Relaxed structures: RuIn3

Biaxial strain was applied to RuIn3 in the (110) plane. Positive strain is tensile. The atoms and the rest of the lattice relaxed, so that the only stress is the imposed one.

RuIn3 (P42/mnm), relaxed in optPBE-vdW (VASP):
{"group": "P4_2/mnm", "cell": {"a": 7.116, "c": 7.397}, "sites": [["In", "4c", 0, 0.5, 0], ["In", "8j", 0.1554, 0.8446, 0.2628], ["Ru", "4g", 0.1556, 0.1556, 0.5]]}

RuIn3 (P42/mnm), -1% biaxial strain in the (110) plane, relaxed in r2SCAN (our DFT code):
{"group": "Cmmm", "cell": {"a": 9.831, "b": 10.0, "c": 7.226}, "sites": [["In", "4e", 0.25, 0.25, 0], ["In", "4f", 0.25, 0.25, 0.5], ["In", "8n", 0, 0.3454, 0.2377], ["In", "8o", 0.1554, 0, 0.2637], ["Ru", "4g", 0.1557, 0.5, 0], ["Ru", "4j", 0, 0.1555, 0.5]]}

RuIn3 (P42/mnm), -1% biaxial strain in the (110) plane, relaxed in PBEsol (our DFT code):
{"group": "Cmmm", "cell": {"a": 9.776, "b": 9.946, "c": 7.164}, "sites": [["In", "4e", 0.25, 0.25, 0], ["In", "4f", 0.25, 0.25, 0.5], ["In", "8n", 0, 0.3443, 0.2387], ["In", "8o", 0.1564, 0, 0.2627], ["Ru", "4g", 0.1536, 0.5, 0], ["Ru", "4j", 0, 0.1535, 0.5]]}

RuIn3 (P42/mnm), -1% biaxial strain in the (110) plane, relaxed in optPBE-vdW (VASP):
{"group": "Cmmm", "cell": {"a": 9.963, "b": 10.133, "c": 7.323}, "sites": [["In", "4e", 0.25, 0.25, 0], ["In", "4f", 0.25, 0.25, 0.5], ["In", "8n", 0, 0.3452, 0.2385], ["In", "8o", 0.1556, 0, 0.2629], ["Ru", "4g", 0.1553, 0.5, 0], ["Ru", "4j", 0, 0.1551, 0.5]]}

RuIn3 (P42/mnm), -1% biaxial strain in the (110) plane, relaxed in HSE06 (our DFT code):
{"group": "Cmmm", "cell": {"a": 9.812, "b": 9.978, "c": 7.195}, "sites": [["In", "4e", 0.25, 0.25, 0], ["In", "4f", 0.25, 0.25, 0.5], ["In", "8n", 0, 0.3455, 0.2382], ["In", "8o", 0.1553, 0, 0.2632], ["Ru", "4g", 0.1551, 0.5, 0], ["Ru", "4j", 0, 0.155, 0.5]]}

RuIn3 (P42/mnm), +1% biaxial strain in the (110) plane, relaxed in r2SCAN (our DFT code):
{"group": "Cmmm", "cell": {"a": 9.864, "b": 10.029, "c": 7.372}, "sites": [["In", "4e", 0.25, 0.25, 0], ["In", "4f", 0.25, 0.25, 0.5], ["In", "8n", 0, 0.155, 0.2364], ["In", "8o", 0.1558, 0.5, 0.2648], ["Ru", "4g", 0.1565, 0, 0], ["Ru", "4j", 0, 0.3438, 0.5]]}

RuIn3 (P42/mnm), +1% biaxial strain in the (110) plane, relaxed in optPBE-vdW (VASP):
{"group": "Cmmm", "cell": {"a": 9.999, "b": 10.164, "c": 7.471}, "sites": [["In", "4e", 0.25, 0.25, 0], ["In", "4f", 0.25, 0.25, 0.5], ["In", "8n", 0, 0.1553, 0.2372], ["In", "8o", 0.1561, 0.5, 0.264], ["Ru", "4g", 0.1561, 0, 0], ["Ru", "4j", 0, 0.3442, 0.5]]}

RuIn3 (P42/mnm), +2% biaxial strain in the (110) plane, relaxed in r2SCAN (our DFT code):
{"group": "Cmmm", "cell": {"a": 9.803, "b": 10.129, "c": 7.445}, "sites": [["In", "4e", 0.25, 0.25, 0], ["In", "4f", 0.25, 0.25, 0.5], ["In", "8n", 0, 0.1549, 0.2363], ["In", "8o", 0.1564, 0.5, 0.266], ["Ru", "4g", 0.157, 0, 0], ["Ru", "4j", 0, 0.3437, 0.5]]}

RuIn3 (P42/mnm), +2% biaxial strain in the (110) plane, relaxed in optPBE-vdW (VASP):
{"group": "Cmmm", "cell": {"a": 9.938, "b": 10.265, "c": 7.545}, "sites": [["In", "4e", 0.25, 0.25, 0], ["In", "4f", 0.25, 0.25, 0.5], ["In", "8n", 0, 0.1552, 0.2372], ["In", "8o", 0.1567, 0.5, 0.2651], ["Ru", "4g", 0.1566, 0, 0], ["Ru", "4j", 0, 0.3441, 0.5]]}

RuIn3 (P42/mnm), +2% biaxial strain in the (110) plane, other dimensions held, relaxed in r2SCAN (our DFT code):
{"group": "Cmmm", "cell": {"a": 9.93, "b": 10.129, "c": 7.445}, "sites": [["In", "4e", 0.25, 0.25, 0], ["In", "4f", 0.25, 0.25, 0.5], ["In", "8n", 0, 0.1548, 0.2356], ["In", "8o", 0.1557, 0.5, 0.2658], ["Ru", "4g", 0.1573, 0, 0], ["Ru", "4j", 0, 0.3431, 0.5]]}

RuIn3 (P42/mnm), +2% biaxial strain in the (110) plane, other dimensions held, relaxed in PBEsol (our DFT code):
{"group": "Cmmm", "cell": {"a": 9.874, "b": 10.072, "c": 7.381}, "sites": [["In", "4e", 0.25, 0.25, 0], ["In", "4f", 0.25, 0.25, 0.5], ["In", "8n", 0, 0.156, 0.2364], ["In", "8o", 0.1569, 0.5, 0.2649], ["Ru", "4g", 0.1551, 0, 0], ["Ru", "4j", 0, 0.3452, 0.5]]}

RuIn3 (P42/mnm), +2% biaxial strain in the (110) plane, other dimensions held, relaxed in optPBE-vdW (VASP):
{"group": "Cmmm", "cell": {"a": 10.063, "b": 10.265, "c": 7.545}, "sites": [["In", "4e", 0.25, 0.25, 0], ["In", "4f", 0.25, 0.25, 0.5], ["In", "8n", 0, 0.1551, 0.2365], ["In", "8o", 0.156, 0.5, 0.2648], ["Ru", "4g", 0.1569, 0, 0], ["Ru", "4j", 0, 0.3435, 0.5]]}

RuIn3 (P42/mnm), +2% biaxial strain in the (110) plane, other dimensions held, relaxed in HSE06 (our DFT code):
{"group": "Cmmm", "cell": {"a": 9.911, "b": 10.109, "c": 7.413}, "sites": [["In", "4e", 0.25, 0.25, 0], ["In", "4f", 0.25, 0.25, 0.5], ["In", "8n", 0, 0.1547, 0.2361], ["In", "8o", 0.1557, 0.5, 0.2653], ["Ru", "4g", 0.1566, 0, 0], ["Ru", "4j", 0, 0.3437, 0.5]]}
